Relaxed structures: HfZr2Ni4Ge4

A uniaxial stress strained HfZr2Ni4Ge4 along [100]. Positive strain is tensile. Indices refer to the conventional cell of the ordered crystal (Immm). The atoms and the rest of the lattice relaxed, so that the only stress is the imposed one.

HfZr2Ni4Ge4 (Immm), relaxed in PBEsol:
{"group": "Immm", "cell": {"a": 3.892, "b": 6.443, "c": 12.843}, "sites": [["Ge", "4h", 0, 0.2014, 0.5], ["Ge", "4i", 0, 0, 0.2132], ["Hf", "2a", 0, 0, 0], ["Ni", "8l", 0, 0.3011, 0.3232], ["Zr", "4j", 0, 0.5, 0.1275]]}

HfZr2Ni4Ge4 (Immm), relaxed in HSE06:
{"group": "Immm", "cell": {"a": 3.906, "b": 6.462, "c": 12.933}, "sites": [["Ge", "4h", 0, 0.1998, 0.5], ["Ge", "4i", 0, 0, 0.2132], ["Hf", "2a", 0, 0, 0], ["Ni", "8l", 0, 0.3004, 0.3238], ["Zr", "4j", 0, 0.5, 0.129]]}

HfZr2Ni4Ge4 (Immm), -1% uniaxial strain along [100], relaxed in r2SCAN:
{"group": "Immm", "cell": {"a": 3.874, "b": 6.502, "c": 12.946}, "sites": [["Ge", "4h", 0, 0.2013, 0.5], ["Ge", "4i", 0, 0, 0.2127], ["Hf", "2a", 0, 0, 0], ["Ni", "8l", 0, 0.3003, 0.3233], ["Zr", "4j", 0, 0.5, 0.1284]]}

HfZr2Ni4Ge4 (Immm), -1% uniaxial strain along [100], relaxed in PBEsol:
{"group": "Immm", "cell": {"a": 3.853, "b": 6.469, "c": 12.868}, "sites": [["Ge", "4h", 0, 0.2011, 0.5], ["Ge", "4i", 0, 0, 0.2132], ["Hf", "2a", 0, 0, 0], ["Ni", "8l", 0, 0.3006, 0.3234], ["Zr", "4j", 0, 0.5, 0.1276]]}

HfZr2Ni4Ge4 (Immm), -1% uniaxial strain along [100], relaxed in HSE06:
{"group": "Immm", "cell": {"a": 3.867, "b": 6.485, "c": 12.959}, "sites": [["Ge", "4h", 0, 0.1995, 0.5], ["Ge", "4i", 0, 0, 0.2131], ["Hf", "2a", 0, 0, 0], ["Ni", "8l", 0, 0.3, 0.324], ["Zr", "4j", 0, 0.5, 0.129]]}

HfZr2Ni4Ge4 (Immm), -0.5% uniaxial strain along [100], relaxed in r2SCAN:
{"group": "Immm", "cell": {"a": 3.894, "b": 6.489, "c": 12.933}, "sites": [["Ge", "4h", 0, 0.2014, 0.5], ["Ge", "4i", 0, 0, 0.2127], ["Hf", "2a", 0, 0, 0], ["Ni", "8l", 0, 0.3006, 0.3232], ["Zr", "4j", 0, 0.5, 0.1283]]}

HfZr2Ni4Ge4 (Immm), -0.5% uniaxial strain along [100], relaxed in PBEsol:
{"group": "Immm", "cell": {"a": 3.873, "b": 6.456, "c": 12.855}, "sites": [["Ge", "4h", 0, 0.2012, 0.5], ["Ge", "4i", 0, 0, 0.2132], ["Hf", "2a", 0, 0, 0], ["Ni", "8l", 0, 0.3009, 0.3233], ["Zr", "4j", 0, 0.5, 0.1275]]}

HfZr2Ni4Ge4 (Immm), -0.5% uniaxial strain along [100], relaxed in HSE06:
{"group": "Immm", "cell": {"a": 3.886, "b": 6.473, "c": 12.946}, "sites": [["Ge", "4h", 0, 0.1996, 0.5], ["Ge", "4i", 0, 0, 0.2131], ["Hf", "2a", 0, 0, 0], ["Ni", "8l", 0, 0.3002, 0.3239], ["Zr", "4j", 0, 0.5, 0.129]]}

HfZr2Ni4Ge4 (Immm), +0.5% uniaxial strain along [100], relaxed in r2SCAN:
{"group": "Immm", "cell": {"a": 3.933, "b": 6.465, "c": 12.908}, "sites": [["Ge", "4h", 0, 0.2017, 0.5], ["Ge", "4i", 0, 0, 0.2128], ["Hf", "2a", 0, 0, 0], ["Ni", "8l", 0, 0.301, 0.323], ["Zr", "4j", 0, 0.5, 0.1283]]}

HfZr2Ni4Ge4 (Immm), +0.5% uniaxial strain along [100], relaxed in PBEsol:
{"group": "Immm", "cell": {"a": 3.912, "b": 6.431, "c": 12.83}, "sites": [["Ge", "4h", 0, 0.2015, 0.5], ["Ge", "4i", 0, 0, 0.2133], ["Hf", "2a", 0, 0, 0], ["Ni", "8l", 0, 0.3013, 0.3231], ["Zr", "4j", 0, 0.5, 0.1274]]}

HfZr2Ni4Ge4 (Immm), +0.5% uniaxial strain along [100], relaxed in HSE06:
{"group": "Immm", "cell": {"a": 3.925, "b": 6.449, "c": 12.921}, "sites": [["Ge", "4h", 0, 0.2, 0.5], ["Ge", "4i", 0, 0, 0.2132], ["Hf", "2a", 0, 0, 0], ["Ni", "8l", 0, 0.3006, 0.3237], ["Zr", "4j", 0, 0.5, 0.129]]}

HfZr2Ni4Ge4 (Immm), +1% uniaxial strain along [100], relaxed in r2SCAN:
{"group": "Immm", "cell": {"a": 3.952, "b": 6.453, "c": 12.896}, "sites": [["Ge", "4h", 0, 0.2018, 0.5], ["Ge", "4i", 0, 0, 0.2128], ["Hf", "2a", 0, 0, 0], ["Ni", "8l", 0, 0.3012, 0.3229], ["Zr", "4j", 0, 0.5, 0.1283]]}

HfZr2Ni4Ge4 (Immm), +1% uniaxial strain along [100], relaxed in PBEsol:
{"group": "Immm", "cell": {"a": 3.931, "b": 6.418, "c": 12.818}, "sites": [["Ge", "4h", 0, 0.2017, 0.5], ["Ge", "4i", 0, 0, 0.2133], ["Hf", "2a", 0, 0, 0], ["Ni", "8l", 0, 0.3015, 0.323], ["Zr", "4j", 0, 0.5, 0.1274]]}

HfZr2Ni4Ge4 (Immm), +1% uniaxial strain along [100], relaxed in HSE06:
{"group": "Immm", "cell": {"a": 3.945, "b": 6.438, "c": 12.909}, "sites": [["Ge", "4h", 0, 0.2002, 0.5], ["Ge", "4i", 0, 0, 0.2132], ["Hf", "2a", 0, 0, 0], ["Ni", "8l", 0, 0.3008, 0.3236], ["Zr", "4j", 0, 0.5, 0.129]]}

HfZr2Ni4Ge4 (Immm), +1% uniaxial strain along [100], other dimensions held, relaxed in r2SCAN:
{"group": "Immm", "cell": {"a": 3.952, "b": 6.477, "c": 12.92}, "sites": [["Ge", "4h", 0, 0.2018, 0.5], ["Ge", "4i", 0, 0, 0.2128], ["Hf", "2a", 0, 0, 0], ["Ni", "8l", 0, 0.3011, 0.3228], ["Zr", "4j", 0, 0.5, 0.1284]]}

HfZr2Ni4Ge4 (Immm), +1% uniaxial strain along [100], other dimensions held, relaxed in PBEsol:
{"group": "Immm", "cell": {"a": 3.931, "b": 6.443, "c": 12.843}, "sites": [["Ge", "4h", 0, 0.2017, 0.5], ["Ge", "4i", 0, 0, 0.2133], ["Hf", "2a", 0, 0, 0], ["Ni", "8l", 0, 0.3015, 0.3229], ["Zr", "4j", 0, 0.5, 0.1275]]}

HfZr2Ni4Ge4 (Immm), +1% uniaxial strain along [100], other dimensions held, relaxed in HSE06:
{"group": "Immm", "cell": {"a": 3.945, "b": 6.462, "c": 12.934}, "sites": [["Ge", "4h", 0, 0.2001, 0.5], ["Ge", "4i", 0, 0, 0.2133], ["Hf", "2a", 0, 0, 0], ["Ni", "8l", 0, 0.3007, 0.3235], ["Zr", "4j", 0, 0.5, 0.129]]}
